Relaxed structures: MgZn3O4

One point defect at a time was put into MgZn3O4: O vacancy (next to 2 Mg and 2 Zn); Zn-on-Mg antisite; Zn vacancy (site 2 of 2). The perfect cell has 32 atoms. Its lattice was held, and the atoms relaxed.

A neutral O vacancy (next to 2 Mg and 2 Zn) in MgZn3O4 (Pmm2), 32-atom cell, relaxed in r2SCAN (VASP):
{"group": "Fmm2", "cell": {"a": 12.877, "b": 12.904, "c": 9.115}, "sites": [["Mg", "8c", 0, 0.1237, 0.4969], ["Mg", "8c", 0, 0.1288, 0.9991], ["O", "4a", 0, 0, 0.3728], ["O", "8b", 0.25, 0.25, 0.3761], ["O", "8c", 0, 0.2491, 0.3751], ["O", "8d", 0.2429, 0, 0.8711], ["O", "16e", 0.1231, 0.1228, 0.6246], ["O", "16e", 0.1234, 0.1248, 0.123], ["Zn", "8d", 0.1059, 0, 0.7608], ["Zn", "8d", 0.1285, 0, 0.2506], ["Zn", "16e", 0.1258, 0.2487, 0.7485], ["Zn", "16e", 0.2491, 0.1233, 0.5015]]}

A neutral O vacancy (next to 2 Mg and 2 Zn) in MgZn3O4 (Pmm2), 32-atom cell, relaxed in PBE (VASP):
{"group": "Fmm2", "cell": {"a": 13.074, "b": 13.109, "c": 9.21}, "sites": [["Mg", "8c", 0, 0.1237, 0.9968], ["Mg", "8c", 0, 0.1295, 0.4998], ["O", "4a", 0, 0, 0.8738], ["O", "8b", 0.25, 0.25, 0.376], ["O", "8c", 0, 0.2491, 0.8757], ["O", "8d", 0.2435, 0, 0.3715], ["O", "16e", 0.1229, 0.1233, 0.1241], ["O", "16e", 0.1231, 0.1247, 0.6229], ["Zn", "8d", 0.107, 0, 0.2596], ["Zn", "8d", 0.1279, 0, 0.7505], ["Zn", "16e", 0.1256, 0.2486, 0.2489], ["Zn", "16e", 0.2493, 0.1234, 0.0014]]}

A neutral Zn-on-Mg antisite in MgZn3O4 (Pmm2), 32-atom cell, relaxed in r2SCAN (VASP):
{"group": "Fmm2", "cell": {"a": 12.877, "b": 12.904, "c": 9.115}, "sites": [["Mg", "4a", 0, 0, 0.6229], ["Mg", "8c", 0, 0.2494, 0.124], ["O", "8c", 0, 0.1255, 0.5024], ["O", "8c", 0, 0.1256, 0.0001], ["O", "8d", 0.1238, 0, 0.7484], ["O", "8d", 0.1246, 0, 0.2507], ["O", "16e", 0.1238, 0.25, 0.7492], ["O", "16e", 0.25, 0.1251, 0.0003], ["Zn", "4a", 0, 0, 0.1231], ["Zn", "8b", 0.25, 0.25, 0.1268], ["Zn", "8d", 0.2497, 0, 0.1259], ["Zn", "16e", 0.1245, 0.1256, 0.3754], ["Zn", "16e", 0.1253, 0.1245, 0.8743]]}

A neutral Zn-on-Mg antisite in MgZn3O4 (Pmm2), 32-atom cell, relaxed in PBE (VASP):
{"group": "Fmm2", "cell": {"a": 13.074, "b": 13.109, "c": 9.21}, "sites": [["Mg", "4a", 0, 0, 0.8728], ["Mg", "8c", 0, 0.2494, 0.3739], ["O", "8c", 0, 0.1255, 0.753], ["O", "8c", 0, 0.1258, 0.2503], ["O", "8d", 0.1236, 0, 0.9983], ["O", "8d", 0.1246, 0, 0.5007], ["O", "16e", 0.1235, 0.25, 0.9991], ["O", "16e", 0.25, 0.1251, 0.7503], ["Zn", "4a", 0, 0, 0.3729], ["Zn", "8b", 0.25, 0.25, 0.377], ["Zn", "8d", 0.2499, 0, 0.3759], ["Zn", "16e", 0.1242, 0.1256, 0.6254], ["Zn", "16e", 0.1253, 0.1245, 0.1243]]}

A neutral Zn vacancy (site 2 of 2) in MgZn3O4 (Pmm2), 32-atom cell, spin-polarized, relaxed in r2SCAN (VASP):
{"group": "Fmm2", "cell": {"a": 12.877, "b": 12.904, "c": 9.115}, "sites": [["Mg", "8b", 0.25, 0.25, 0.3734], ["Mg", "8d", 0.2484, 0, 0.3703], ["O", "8c", 0, 0.1261, 0.7528], ["O", "8c", 0, 0.1354, 0.239], ["O", "8d", 0.1266, 0, 0.9972], ["O", "8d", 0.1369, 0, 0.5129], ["O", "16e", 0.1263, 0.2497, 0.9997], ["O", "16e", 0.25, 0.126, 0.2508], ["Zn", "4a", 0, 0, 0.8764], ["Zn", "8c", 0, 0.2469, 0.3783], ["Zn", "16e", 0.1239, 0.1247, 0.6239], ["Zn", "16e", 0.1251, 0.1236, 0.1253]]}

A neutral Zn vacancy (site 2 of 2) in MgZn3O4 (Pmm2), 32-atom cell, spin-polarized, relaxed in PBE (VASP):
{"group": "Fmm2", "cell": {"a": 13.074, "b": 13.109, "c": 9.21}, "sites": [["Mg", "8b", 0.25, 0.25, 0.1232], ["Mg", "8d", 0.2495, 0, 0.1203], ["O", "8c", 0, 0.1251, 0.5018], ["O", "8c", 0, 0.1377, 0.9875], ["O", "8d", 0.1262, 0, 0.7482], ["O", "8d", 0.1395, 0, 0.2639], ["O", "16e", 0.1266, 0.2499, 0.249], ["O", "16e", 0.2497, 0.126, 0.0018], ["Zn", "4a", 0, 0, 0.627], ["Zn", "8c", 0, 0.2479, 0.128], ["Zn", "16e", 0.1243, 0.1244, 0.3735], ["Zn", "16e", 0.1252, 0.124, 0.8758]]}
